Computed properties of MgCd2Zn3S3Se3 (P31m)

MgCd2Zn3S3Se3 was modelled from MgZnSSe (P3m1; itself made from ZnS by substitution) by replacing 66.7% of the Mg by Cd in an ordered pattern.

Our DFT code relaxed the cell in PBE, with our DFT code's soft PAW datasets, plane waves to 420 eV, Gaussian smearing of 0.02 eV. A copy was also relaxed with PBE+D3(BJ)+U (VASP; U = 5 eV on Zn d) and the machine-learned potential PET-OMAD-S.

Computing times, on virtual CPUs of a shared Intel Xeon (Granite Rapids) server
Method | k-points | One run
PBE (our DFT code) | 4×4×4 | 81 s on 1 CPU
PBE+D3(BJ)+U (VASP) | 4×4×4 | not given
r2SCAN+rVV10 (our DFT code) | 4×4×4 | 55 s on 1 CPU
PET-OMAD-S | n/a | under 1 s on 1 CPU
One run is the wall time to compute the 12-atom cell from scratch, at fixed geometry with those k-points, plus any analysis of its bands, orbitals and charges, which differs between methods.

The formation energy's elemental references include the S8 molecule.

Property | PBE | PBE+D3(BJ)+U | PET-OMAD-S
Band gap (eV) | 0.97 | 1.13 | n/a
Formation energy (eV/atom) | −0.763 | n/a | −0.739
Volume per atom (Å³) | 24.24 | 23.04 | 23.10
Bulk modulus (GPa) | 53 | n/a | 59
Harmonic-mean electron mass (m_e) | 0.136 | 0.155 | n/a

In PBE the gap is direct in this ordered cell; the valence edge is mainly Se p. r2SCAN+rVV10 in our DFT code disagrees on the band gap, giving 1.54 eV.

At 0 K, PBE finds no imaginary vibration at the zone centre.

The crystal is trigonal (P31m). Its primitive cell in fractional coordinates:
a, b, c = 6.774, 7.042, 7.042 Å; α, β, γ = 60°, 90°, 90°
Mg 0.983 0.3333 0.6667
Cd 0.9855 0.6667 0
Cd 0.9855 0 0.3333
S 0.6187 0.3333 0.6667
S 0.6077 0.6667 0
S 0.6077 0 0.3333
Zn 0.5097 0.3333 0.9986
Zn 0.5097 0.6653 0.3347
Zn 0.5097 0.0014 0.6667
Se 0.1443 0.3333 0.9897
Se 0.1443 0.6563 0.3437
Se 0.1443 0.0103 0.6667